Crystal record: Ru2V2CN3 (Cmmm)

Ru2V2CN3 was modelled from Ti2V2CN3 (Cmmm; itself made from TiN by substitution) by replacing Ti by Ru.

How was it computed?
We optimised the atoms and lattice with plane-wave r2SCAN in VASP, keeping the symmetry. We then ran MVS (VASP) on the result. For comparison we relaxed it with PBEsol (Quantum ESPRESSO) and the machine-learned potential PET-OMat-S.

Computing times, on virtual CPUs of a shared Intel Xeon server
Method | k-points | One run
r2SCAN (VASP) | 8×8×14 | not given
PBEsol (Quantum ESPRESSO) | 8×8×14 | 2.1 min on 8 CPUs
MVS (VASP) | 8×8×14 | not given
PET-OMat-S | n/a | under 1 s on 1 CPU
PBEsol+DMFT (w2dynamics) | 14×8×8 | not given
One run is the wall time to compute the 8-atom cell from scratch, at fixed geometry with those k-points, plus any analysis of its bands, orbitals and charges, which differs between methods. DMFT's k-points and times are for primitive cells, which can have fewer atoms, and one run covers its bands and all the iterations of its loop.

A machine-learned potential finds that this structure, once disturbed, distorts and gains at least 135 meV per atom. The formation energy's elemental references include diamond-cubic C. MVS is the meta-GGA “made very simple”, a forerunner of SCAN. The density of states is a broadened average over interpolated bands, and can be 20% or more from the value at the Fermi level itself.

What does the calculation predict?
Formation energy (eV/atom): r2SCAN gives −0.110, PBEsol gives −0.105, PET-OMat-S gives −0.033
Volume per atom (Å³): r2SCAN gives 9.37, PBEsol gives 9.13, PET-OMat-S gives 9.46
Density of states at E_F (states/eV per atom): r2SCAN gives 0.73, PBEsol gives 0.85, MVS gives 0.81

It has no band gap in r2SCAN, and the states at the Fermi level are mainly Ru d and V d. Dynamical mean-field theory (PBEsol+DMFT in w2dynamics; U = 4.8 eV and J = 0.62 eV on Ru d; U = 5.8 eV and J = 0.64 eV on V d; a static U of 6 eV on N p) describes the paramagnet at 600 K. Such results depend on U and J, and some true Mott insulators stay metals. The paramagnet is a Fermi liquid. It has a mass enhancement of 1.2 and no large unscreened d moment.

What is known of its stability?
At 0 K, PET-OMat-S finds it unstable, with imaginary vibration at the zone centre (down to 255i cm⁻¹).

Where are the atoms?
data_Ru2V2CN3
_symmetry_space_group_name_H-M 'Cmmm'
_symmetry_Int_Tables_number 65
_cell_length_a 6.016
_cell_length_b 8.32
_cell_length_c 2.995
_cell_angle_alpha 90
_cell_angle_beta 90
_cell_angle_gamma 90
loop_
_atom_site_label
_atom_site_fract_x
_atom_site_fract_y
_atom_site_fract_z
C1 0 0 0.5
N1 0.25 0.25 0
N2 0 0.5 0.5
Ru1 0 0.244 0.5
V1 0.2466 0 0